RbKInF5 (Pmmm)

This crystal was derived from RbKAlF5 (Pmmm) by replacing Al by In.

How was it computed?
Structure relaxed by r2SCAN in our DFT code. Also run on that structure: the hybrid HSE06 (our DFT code) and the hybrid HISS+SOC (our DFT code). Relaxed separately: PBEsol (our DFT code).

Computing times, on virtual CPUs of a shared AMD EPYC server
Method | k-points | One run
r2SCAN (our DFT code) | 7×4×4 | 41 s on 1 CPU
PBEsol (our DFT code) | 7×4×4 | 23 s on 1 CPU
r2SCAN+D3(BJ)-ATM (our DFT code) | 7×4×4 | 26 s on 1 CPU
HSE06 (our DFT code) | 4×3×2 | 45 s on 1 CPU
HISS+SOC (our DFT code) | 4×3×2 | 2.5 min on 2 CPUs
HSE06+BSE (VASP) | 5×3×3 | not given
One run is the wall time to compute the 8-atom cell from scratch, at fixed geometry with those k-points, plus any analysis of its bands, orbitals and charges, which differs between methods. The time of a method with +BSE in its name includes its semilocal bands and screening, but not the run whose gap it borrows.

A machine-learned potential finds that this structure, once disturbed, distorts and gains at least 23 meV per atom. HISS is a doubly range-separated hybrid on PBE, with exact exchange only at middle range.

Where are the atoms?
The crystal is orthorhombic (Pmmm). Its primitive cell in POSCAR format:
RbKInF5
1.0
0 4.1636 0
6.1123 0 0
0 0 -6.3458
F In K Rb
5 1 1 1
Direct
0 0 0.5
0.5 0.2382 0.273
0.5 0.7618 0.727
0.5 0.7618 0.273
0.5 0.2382 0.727
0.5 0 0.5
0 0.5 0.5
0 0 0

In has 6 F at 2.05 to 2.08 Å.

What does the calculation predict?
Property | r2SCAN | HSE06 | PBEsol | HISS+SOC
Band gap (eV) | 5.63 | 6.83 | 4.80 | 7.89
Formation energy (eV/atom) | −2.912 | n/a | −2.655 | n/a
Volume per atom (Å³) | 20.19 | n/a | 20.35 | n/a
Harmonic-mean electron mass (m_e) | 0.627 | n/a | 0.636 | n/a
Long-wavelength refractive index | 1.38 | n/a | 1.41 | n/a
Highest TO phonon at Γ (cm⁻¹) | 561 | n/a | 540 | n/a

In r2SCAN the gap is nearly direct; the valence edge is mainly F p. TM in the program VASP has no result, as it failed a test of convergence. Excitons were added by the Bethe-Salpeter equation (HSE06+BSE, in VASP), on PBEsol bands moved rigidly to the gap of HSE06. In tests, such excitons' binding energies lay up to 35% above those of published calculations. The ions are held still. In a polar crystal their screening weakens the real binding, at times severalfold if it is well under 1 eV. The equation's k-mesh and limited bands can put its refractive index 5% off, or 10% near the absorption edge. HSE06's gap is often 1 to 3 eV too narrow in a wide-gap crystal, and about 1 eV in a thin film, which puts the excitons too low by as much, and an index up to 15% too high. In HSE06+BSE, the lowest direct exciton's binding energy is 2.19 eV, the lowest bright exciton's energy is 5.12 eV and the mean refractive index at 589 nm is 1.48. The binding energy counts from the smallest direct gap, and that exciton is dark or weak.

What is known of its stability?
At 0 K, r2SCAN finds it unstable, with imaginary vibration at the zone centre (down to 39i cm⁻¹).